Monoclinic Hf4AuCuAl6 from first principles

This crystal was derived from Hf4AuAgAl6 (C2/m; itself made from Hf2AuAl3 by substitution) by replacing Ag by Cu.

How was it computed?
We optimised the atoms and lattice with plane-wave PBEsol in Quantum ESPRESSO, keeping the symmetry. For comparison we relaxed it with the machine-learned potential MACE-MPA-0.

Computing times, on virtual CPUs of a shared server
Method | k-points | One run
PBEsol (Quantum ESPRESSO) | 7×7×4 | 4.2 min on 8 CPUs
MACE-MPA-0 | n/a | under 1 s on 1 CPU
One run is the wall time to compute the 12-atom cell from scratch, at fixed geometry with those k-points, plus any analysis of its bands, orbitals and charges, which differs between methods.

The density of states is a broadened average over interpolated bands, and can be 20% or more from the value at the Fermi level itself.

Where are the atoms?
The crystal is monoclinic (C2/m). Its primitive cell in extended XYZ format, in Å:
12
Lattice="2.5014 -4.5159 -0.0096 5.1624 0.011 -0.0096 -2.6691 1.569 8.5451" pbc="T T T"
Al 1.251 -2.258 -0.005
Al 1.192 -0.701 2.094
Al 2.581 0.005 -0.005
Al 1.247 0.79 4.268
Al 3.803 -2.235 6.432
Al -0.084 -1.473 4.268
Cu 0 0 0
Hf 3.815 -2.243 1.57
Hf 6.336 -3.725 2.619
Hf -1.342 0.789 5.907
Hf 1.179 -0.693 6.956
Au 2.497 -1.468 4.263

What does the calculation predict?
Property | PBEsol | MACE-MPA-0
Formation energy (eV/atom) | −0.510 | −0.487
Volume per atom (Å³) | 16.61 | 17.16
Bulk modulus (GPa) | n/a | 144
Density of states within 0.4 eV of E_F (states/eV per atom) | 0.64 | n/a

It has no band gap in PBEsol, and the states at the Fermi level are mainly Hf d.

What is known of its stability?
At 0 K, MACE-MPA-0 finds no imaginary vibration in a supercell of 48 atoms.